YScInAl (P4mm)

The starting structure is a calculated one from the Alexandria database (agm005182909).

The geometry is from r2SCAN (our DFT code, 500 eV cutoff) under symmetry constraints. Values from the hybrid HSE06 (our DFT code), PBEsol (our DFT code) and the machine-learned potential SevenNet-0 follow a separate relaxation.

Computing times, on virtual CPUs of a shared Intel Xeon server
Method | k-points | One run
r2SCAN (our DFT code) | 11×11×6 | 1.8 min on 1 CPU
r2SCAN (GPAW) | 11×11×6 | not given
PBEsol (our DFT code) | 11×11×6 | 72 s on 1 CPU
r2SCAN+SOC (VASP) | 11×11×6 | not given
r2SCAN+D3(BJ)-ATM (our DFT code) | 11×11×6 | 62 s on 1 CPU
MS-B86bl (VASP) | 11×11×6 | not given
HSE06 (our DFT code) | 9×9×5 | 1.9 min on 4 CPUs
SevenNet-0 | n/a | under 1 s on 1 CPU
One run is the wall time to compute the 4-atom cell from scratch, at fixed geometry with those k-points, plus any analysis of its bands, orbitals and charges, which differs between methods.

The Fermi velocity is from interpolated bands, which at times puts it 10 to 20% too low. HSE06 tends to make a metal's bands too wide and its moments too large, so a GGA is often nearer to measurement. The density of states is a broadened average over interpolated bands, and can be 20% or more from the value at the Fermi level itself.

The crystal is tetragonal (P4mm). Its primitive cell in extended XYZ format, in Å:
4
Lattice="3.5601 0 0 0 3.5601 0 0 0 7.195" pbc="T T T"
Al 1.78 1.78 1.862
Sc 0 0 3.436
Y 0 0 7.186
In 1.78 1.78 5.151

Property | r2SCAN | HSE06 | PBEsol | SevenNet-0
Formation energy (eV/atom) | −0.509 | −0.501 | −0.473 | −0.483
Volume per atom (Å³) | 22.80 | 22.81 | 22.09 | 23.00
Bulk modulus (GPa) | n/a | 68 | 71 | 61
Density of states at E_F (states/eV per atom) | 0.46 | 0.36 | 0.50 | n/a
Shear modulus (GPa) | n/a | 32 | 32 | 9
Highest phonon at Γ (cm⁻¹) | n/a | 242 | 243 | 194
Mean Fermi velocity (10⁵ m/s) | 3.8 | 4.7 | 3.3 | n/a

It has no band gap in r2SCAN, and the states at the Fermi level are mainly Sc d and Y d. It has none in HSE06 either.

At 0 K, PBEsol finds no imaginary vibration at the zone centre, though SevenNet-0 finds a vibration that is very soft or unstable.